Relaxed structures: Sc4PdAg3

One point defect at a time was put into Sc4PdAg3: Sc vacancy (8-fold site); Ag-on-Sc antisite (8-fold site). The perfect cell has 32 atoms. Its lattice was held, and the atoms relaxed.

Sc4PdAg3 (P4/mmm), relaxed in r2SCAN+D3(BJ):
{"group": "P4/mmm", "cell": {"a": 3.343, "c": 13.587}, "sites": [["Ag", "1d", 0.5, 0.5, 0.5], ["Ag", "2h", 0.5, 0.5, 0.2455], ["Pd", "1c", 0.5, 0.5, 0], ["Sc", "2g", 0, 0, 0.1163], ["Sc", "2g", 0, 0, 0.3728]]}

A neutral Sc vacancy (8-fold site) in Sc4PdAg3 (P4/mmm), 32-atom cell, relaxed in r2SCAN:
{"group": "I4mm", "cell": {"a": 6.732, "c": 27.372}, "sites": [["Ag", "8c", 0.2423, 0.2423, 0.2483], ["Ag", "8c", 0.2424, 0.2424, 0.1242], ["Ag", "8c", 0.2442, 0.2442, 0.8768], ["Pd", "8c", 0.2456, 0.2456, 0.5005], ["Sc", "2a", 0, 0, 0.0577], ["Sc", "2a", 0, 0, 0.3145], ["Sc", "2a", 0, 0, 0.4419], ["Sc", "2a", 0, 0, 0.5621], ["Sc", "2a", 0, 0, 0.6856], ["Sc", "2a", 0, 0, 0.8078], ["Sc", "2a", 0, 0, 0.9431], ["Sc", "4b", 0, 0.5, 0.059], ["Sc", "4b", 0, 0.5, 0.1862], ["Sc", "4b", 0, 0.5, 0.313], ["Sc", "4b", 0, 0.5, 0.4426]]}

A neutral Sc vacancy (8-fold site) in Sc4PdAg3 (P4/mmm), 32-atom cell, relaxed in PBEsol:
{"group": "I4mm", "cell": {"a": 6.666, "c": 27.147}, "sites": [["Ag", "8c", 0.2396, 0.2396, 0.2478], ["Ag", "8c", 0.2406, 0.2406, 0.1247], ["Ag", "8c", 0.2424, 0.2424, 0.8768], ["Pd", "8c", 0.2442, 0.2442, 0.5006], ["Sc", "2a", 0, 0, 0.0576], ["Sc", "2a", 0, 0, 0.3151], ["Sc", "2a", 0, 0, 0.4413], ["Sc", "2a", 0, 0, 0.5627], ["Sc", "2a", 0, 0, 0.6858], ["Sc", "2a", 0, 0, 0.8071], ["Sc", "2a", 0, 0, 0.9434], ["Sc", "4b", 0, 0.5, 0.0591], ["Sc", "4b", 0, 0.5, 0.1862], ["Sc", "4b", 0, 0.5, 0.3128], ["Sc", "4b", 0, 0.5, 0.4425]]}

A neutral Sc vacancy (8-fold site) in Sc4PdAg3 (P4/mmm), 32-atom cell, relaxed in r2SCAN+D3(BJ):
{"group": "I4mm", "cell": {"a": 6.686, "c": 27.174}, "sites": [["Ag", "8c", 0.2388, 0.2388, 0.2477], ["Ag", "8c", 0.2393, 0.2393, 0.1249], ["Ag", "8c", 0.2426, 0.2426, 0.8767], ["Pd", "8c", 0.2443, 0.2443, 0.5006], ["Sc", "2a", 0, 0, 0.0575], ["Sc", "2a", 0, 0, 0.3152], ["Sc", "2a", 0, 0, 0.4415], ["Sc", "2a", 0, 0, 0.5631], ["Sc", "2a", 0, 0, 0.6856], ["Sc", "2a", 0, 0, 0.8067], ["Sc", "2a", 0, 0, 0.9432], ["Sc", "4b", 0, 0.5, 0.0593], ["Sc", "4b", 0, 0.5, 0.1863], ["Sc", "4b", 0, 0.5, 0.3127], ["Sc", "4b", 0, 0.5, 0.4424]]}

A neutral Ag-on-Sc antisite (8-fold site) in Sc4PdAg3 (P4/mmm), 32-atom cell, relaxed in r2SCAN:
{"group": "I4mm", "cell": {"a": 6.732, "c": 27.372}, "sites": [["Ag", "2a", 0, 0, 0.1871], ["Ag", "8c", 0.2466, 0.2466, 0.7498], ["Ag", "8c", 0.2475, 0.2475, 0.3768], ["Ag", "8c", 0.2497, 0.2497, 0.123], ["Pd", "8c", 0.2488, 0.2488, 0.0004], ["Sc", "2a", 0, 0, 0.0589], ["Sc", "2a", 0, 0, 0.3107], ["Sc", "2a", 0, 0, 0.4428], ["Sc", "2a", 0, 0, 0.5604], ["Sc", "2a", 0, 0, 0.6856], ["Sc", "2a", 0, 0, 0.8117], ["Sc", "2a", 0, 0, 0.9416], ["Sc", "4b", 0, 0.5, 0.0579], ["Sc", "4b", 0, 0.5, 0.1863], ["Sc", "4b", 0, 0.5, 0.3141], ["Sc", "4b", 0, 0.5, 0.4423]]}

A neutral Ag-on-Sc antisite (8-fold site) in Sc4PdAg3 (P4/mmm), 32-atom cell, relaxed in PBEsol:
{"group": "I4mm", "cell": {"a": 6.666, "c": 27.147}, "sites": [["Ag", "2a", 0, 0, 0.1874], ["Ag", "8c", 0.2455, 0.2455, 0.7497], ["Ag", "8c", 0.2461, 0.2461, 0.3768], ["Ag", "8c", 0.2498, 0.2498, 0.123], ["Pd", "8c", 0.248, 0.248, 0.0004], ["Sc", "2a", 0, 0, 0.0594], ["Sc", "2a", 0, 0, 0.3098], ["Sc", "2a", 0, 0, 0.443], ["Sc", "2a", 0, 0, 0.5603], ["Sc", "2a", 0, 0, 0.6855], ["Sc", "2a", 0, 0, 0.8122], ["Sc", "2a", 0, 0, 0.9413], ["Sc", "4b", 0, 0.5, 0.058], ["Sc", "4b", 0, 0.5, 0.1863], ["Sc", "4b", 0, 0.5, 0.3141], ["Sc", "4b", 0, 0.5, 0.4422]]}

A neutral Ag-on-Sc antisite (8-fold site) in Sc4PdAg3 (P4/mmm), 32-atom cell, relaxed in r2SCAN+D3(BJ):
{"group": "I4mm", "cell": {"a": 6.686, "c": 27.174}, "sites": [["Ag", "2a", 0, 0, 0.187], ["Ag", "8c", 0.2471, 0.2471, 0.7497], ["Ag", "8c", 0.2478, 0.2478, 0.3767], ["Ag", "8c", 0.2495, 0.2495, 0.1231], ["Pd", "8c", 0.2489, 0.2489, 0.0005], ["Sc", "2a", 0, 0, 0.0592], ["Sc", "2a", 0, 0, 0.3108], ["Sc", "2a", 0, 0, 0.4426], ["Sc", "2a", 0, 0, 0.5605], ["Sc", "2a", 0, 0, 0.6856], ["Sc", "2a", 0, 0, 0.8117], ["Sc", "2a", 0, 0, 0.9415], ["Sc", "4b", 0, 0.5, 0.0581], ["Sc", "4b", 0, 0.5, 0.1863], ["Sc", "4b", 0, 0.5, 0.314], ["Sc", "4b", 0, 0.5, 0.4422]]}
